Relaxed structures: CuIn5

Biaxial strain was applied to CuIn5 in the (100) plane. Positive strain is tensile. The atoms and the rest of the lattice relaxed, so that the only stress is the imposed one.

CuIn5 (P4/mmm), unstable to distortion according to a learned potential, relaxed in r2SCAN (our DFT code):
{"group": "P4/mmm", "cell": {"a": 3.202, "c": 13.575}, "sites": [["Cu", "1a", 0, 0, 0], ["In", "1d", 0.5, 0.5, 0.5], ["In", "2g", 0, 0, 0.3122], ["In", "2h", 0.5, 0.5, 0.1235]]}

CuIn5 (P4/mmm), unstable to distortion according to a learned potential, relaxed in PBEsol (our DFT code):
{"group": "P4/mmm", "cell": {"a": 3.188, "c": 13.376}, "sites": [["Cu", "1a", 0, 0, 0], ["In", "1d", 0.5, 0.5, 0.5], ["In", "2g", 0, 0, 0.3129], ["In", "2h", 0.5, 0.5, 0.1248]]}

CuIn5 (P4/mmm), unstable to distortion according to a learned potential, relaxed in vdW-DF3-opt1 (Quantum ESPRESSO):
{"group": "P4/mmm", "cell": {"a": 3.212, "c": 13.414}, "sites": [["Cu", "1a", 0, 0, 0], ["In", "1d", 0.5, 0.5, 0.5], ["In", "2g", 0, 0, 0.3131], ["In", "2h", 0.5, 0.5, 0.1245]]}

CuIn5 (P4/mmm), unstable to distortion according to a learned potential, relaxed in r2SCAN+D3(BJ)-ATM (our DFT code):
{"group": "P4/mmm", "cell": {"a": 3.181, "c": 13.48}, "sites": [["Cu", "1a", 0, 0, 0], ["In", "1d", 0.5, 0.5, 0.5], ["In", "2g", 0, 0, 0.3124], ["In", "2h", 0.5, 0.5, 0.1244]]}

CuIn5 (P4/mmm), unstable to distortion according to a learned potential, relaxed in HSE06 (our DFT code):
{"group": "P4/mmm", "cell": {"a": 3.213, "c": 13.736}, "sites": [["Cu", "1a", 0, 0, 0], ["In", "1d", 0.5, 0.5, 0.5], ["In", "2g", 0, 0, 0.3125], ["In", "2h", 0.5, 0.5, 0.1259]]}

CuIn5 (P4/mmm), unstable to distortion according to a learned potential, relaxed in LDA (SIESTA):
{"group": "P4/mmm", "cell": {"a": 3.145, "c": 13.344}, "sites": [["Cu", "1a", 0, 0, 0], ["In", "1d", 0.5, 0.5, 0.5], ["In", "2g", 0, 0, 0.3118], ["In", "2h", 0.5, 0.5, 0.1247]]}

CuIn5 (P4/mmm), -1.5% biaxial strain in the (100) plane, relaxed in r2SCAN (our DFT code):
{"group": "Pmmm", "cell": {"a": 3.153, "b": 3.263, "c": 13.375}, "sites": [["Cu", "1a", 0, 0, 0], ["In", "1h", 0.5, 0.5, 0.5], ["In", "2q", 0, 0, 0.3137], ["In", "2t", 0.5, 0.5, 0.1255]]}

CuIn5 (P4/mmm), -1.5% biaxial strain in the (100) plane, relaxed in PBEsol (our DFT code):
{"group": "Pmmm", "cell": {"a": 3.14, "b": 3.245, "c": 13.175}, "sites": [["Cu", "1a", 0, 0, 0], ["In", "1h", 0.5, 0.5, 0.5], ["In", "2q", 0, 0, 0.3142], ["In", "2t", 0.5, 0.5, 0.1266]]}

CuIn5 (P4/mmm), -1.5% biaxial strain in the (100) plane, relaxed in r2SCAN+D3(BJ)-ATM (our DFT code):
{"group": "Pmmm", "cell": {"a": 3.133, "b": 3.242, "c": 13.279}, "sites": [["Cu", "1a", 0, 0, 0], ["In", "1h", 0.5, 0.5, 0.5], ["In", "2q", 0, 0, 0.3136], ["In", "2t", 0.5, 0.5, 0.1261]]}

CuIn5 (P4/mmm), -1.5% biaxial strain in the (100) plane, relaxed in LDA (SIESTA):
{"group": "Pmmm", "cell": {"a": 3.098, "b": 3.203, "c": 13.145}, "sites": [["Cu", "1a", 0, 0, 0], ["In", "1h", 0.5, 0.5, 0.5], ["In", "2q", 0, 0, 0.3133], ["In", "2t", 0.5, 0.5, 0.1265]]}

CuIn5 (P4/mmm), -3% biaxial strain in the (100) plane, relaxed in r2SCAN (our DFT code):
{"group": "Pmmm", "cell": {"a": 3.105, "b": 3.331, "c": 13.171}, "sites": [["Cu", "1a", 0, 0, 0], ["In", "1h", 0.5, 0.5, 0.5], ["In", "2q", 0, 0, 0.3141], ["In", "2t", 0.5, 0.5, 0.1262]]}

CuIn5 (P4/mmm), -3% biaxial strain in the (100) plane, relaxed in PBEsol (our DFT code):
{"group": "Pmmm", "cell": {"a": 3.092, "b": 3.306, "c": 12.974}, "sites": [["Cu", "1a", 0, 0, 0], ["In", "1h", 0.5, 0.5, 0.5], ["In", "2q", 0, 0, 0.3143], ["In", "2t", 0.5, 0.5, 0.1272]]}

CuIn5 (P4/mmm), -3% biaxial strain in the (100) plane, relaxed in vdW-DF3-opt1 (Quantum ESPRESSO):
{"group": "Pmmm", "cell": {"a": 3.116, "b": 3.325, "c": 13.012}, "sites": [["Cu", "1a", 0, 0, 0], ["In", "1h", 0.5, 0.5, 0.5], ["In", "2q", 0, 0, 0.3141], ["In", "2t", 0.5, 0.5, 0.1268]]}

CuIn5 (P4/mmm), -3% biaxial strain in the (100) plane, relaxed in r2SCAN+D3(BJ)-ATM (our DFT code):
{"group": "Pmmm", "cell": {"a": 3.085, "b": 3.307, "c": 13.077}, "sites": [["Cu", "1a", 0, 0, 0], ["In", "1h", 0.5, 0.5, 0.5], ["In", "2q", 0, 0, 0.3143], ["In", "2t", 0.5, 0.5, 0.1269]]}

CuIn5 (P4/mmm), -3% biaxial strain in the (100) plane, relaxed in HSE06 (our DFT code):
{"group": "Pmmm", "cell": {"a": 3.118, "b": 3.332, "c": 13.322}, "sites": [["Cu", "1a", 0, 0, 0], ["In", "1h", 0.5, 0.5, 0.5], ["In", "2q", 0, 0, 0.3136], ["In", "2t", 0.5, 0.5, 0.127]]}

CuIn5 (P4/mmm), -3% biaxial strain in the (100) plane, relaxed in LDA (SIESTA):
{"group": "Pmmm", "cell": {"a": 3.051, "b": 3.274, "c": 12.945}, "sites": [["Cu", "1a", 0, 0, 0], ["In", "1h", 0.5, 0.5, 0.5], ["In", "2q", 0, 0, 0.3137], ["In", "2t", 0.5, 0.5, 0.1271]]}

CuIn5 (P4/mmm), -4.5% biaxial strain in the (100) plane, relaxed in r2SCAN (our DFT code):
{"group": "Pmmm", "cell": {"a": 3.057, "b": 3.426, "c": 12.968}, "sites": [["Cu", "1a", 0, 0, 0], ["In", "1h", 0.5, 0.5, 0.5], ["In", "2q", 0, 0, 0.3148], ["In", "2t", 0.5, 0.5, 0.1267]]}

CuIn5 (P4/mmm), -4.5% biaxial strain in the (100) plane, relaxed in PBEsol (our DFT code):
{"group": "Pmmm", "cell": {"a": 3.044, "b": 3.395, "c": 12.774}, "sites": [["Cu", "1a", 0, 0, 0], ["In", "1h", 0.5, 0.5, 0.5], ["In", "2q", 0, 0, 0.3147], ["In", "2t", 0.5, 0.5, 0.1277]]}

CuIn5 (P4/mmm), -4.5% biaxial strain in the (100) plane, relaxed in vdW-DF3-opt1 (Quantum ESPRESSO):
{"group": "Pmmm", "cell": {"a": 3.068, "b": 3.423, "c": 12.81}, "sites": [["Cu", "1a", 0, 0, 0], ["In", "1h", 0.5, 0.5, 0.5], ["In", "2q", 0, 0, 0.314], ["In", "2t", 0.5, 0.5, 0.1271]]}

CuIn5 (P4/mmm), -4.5% biaxial strain in the (100) plane, relaxed in r2SCAN+D3(BJ)-ATM (our DFT code):
{"group": "Pmmm", "cell": {"a": 3.038, "b": 3.402, "c": 12.874}, "sites": [["Cu", "1a", 0, 0, 0], ["In", "1h", 0.5, 0.5, 0.5], ["In", "2q", 0, 0, 0.315], ["In", "2t", 0.5, 0.5, 0.1274]]}

CuIn5 (P4/mmm), -4.5% biaxial strain in the (100) plane, relaxed in HSE06 (our DFT code):
{"group": "Pmmm", "cell": {"a": 3.069, "b": 3.419, "c": 13.116}, "sites": [["Cu", "1a", 0, 0, 0], ["In", "1h", 0.5, 0.5, 0.5], ["In", "2q", 0, 0, 0.3147], ["In", "2t", 0.5, 0.5, 0.1276]]}

CuIn5 (P4/mmm), -4.5% biaxial strain in the (100) plane, relaxed in LDA (SIESTA):
{"group": "Pmmm", "cell": {"a": 3.003, "b": 3.363, "c": 12.745}, "sites": [["Cu", "1a", 0, 0, 0], ["In", "1h", 0.5, 0.5, 0.5], ["In", "2q", 0, 0, 0.3144], ["In", "2t", 0.5, 0.5, 0.1276]]}

CuIn5 (P4/mmm), -4.5% biaxial strain in the (100) plane, other dimensions held, relaxed in r2SCAN (our DFT code):
{"group": "Pmmm", "cell": {"a": 3.057, "b": 3.201, "c": 12.968}, "sites": [["Cu", "1a", 0, 0, 0], ["In", "1h", 0.5, 0.5, 0.5], ["In", "2q", 0, 0, 0.3151], ["In", "2t", 0.5, 0.5, 0.1286]]}

CuIn5 (P4/mmm), -4.5% biaxial strain in the (100) plane, other dimensions held, relaxed in PBEsol (our DFT code):
{"group": "Pmmm", "cell": {"a": 3.044, "b": 3.188, "c": 12.774}, "sites": [["Cu", "1a", 0, 0, 0], ["In", "1h", 0.5, 0.5, 0.5], ["In", "2q", 0, 0, 0.3153], ["In", "2t", 0.5, 0.5, 0.1295]]}

CuIn5 (P4/mmm), -4.5% biaxial strain in the (100) plane, other dimensions held, relaxed in vdW-DF3-opt1 (Quantum ESPRESSO):
{"group": "Pmmm", "cell": {"a": 3.068, "b": 3.212, "c": 12.81}, "sites": [["Cu", "1a", 0, 0, 0], ["In", "1h", 0.5, 0.5, 0.5], ["In", "2q", 0, 0, 0.3152], ["In", "2t", 0.5, 0.5, 0.129]]}

CuIn5 (P4/mmm), -4.5% biaxial strain in the (100) plane, other dimensions held, relaxed in r2SCAN+D3(BJ)-ATM (our DFT code):
{"group": "Pmmm", "cell": {"a": 3.038, "b": 3.181, "c": 12.874}, "sites": [["Cu", "1a", 0, 0, 0], ["In", "1h", 0.5, 0.5, 0.5], ["In", "2q", 0, 0, 0.3153], ["In", "2t", 0.5, 0.5, 0.1292]]}

CuIn5 (P4/mmm), -4.5% biaxial strain in the (100) plane, other dimensions held, relaxed in HSE06 (our DFT code):
{"group": "Pmmm", "cell": {"a": 3.069, "b": 3.214, "c": 13.116}, "sites": [["Cu", "1a", 0, 0, 0], ["In", "1h", 0.5, 0.5, 0.5], ["In", "2q", 0, 0, 0.3153], ["In", "2t", 0.5, 0.5, 0.1293]]}

CuIn5 (P4/mmm), -4.5% biaxial strain in the (100) plane, other dimensions held, relaxed in LDA (SIESTA):
{"group": "Pmmm", "cell": {"a": 3.003, "b": 3.145, "c": 12.745}, "sites": [["Cu", "1a", 0, 0, 0], ["In", "1h", 0.5, 0.5, 0.5], ["In", "2q", 0, 0, 0.3152], ["In", "2t", 0.5, 0.5, 0.1299]]}
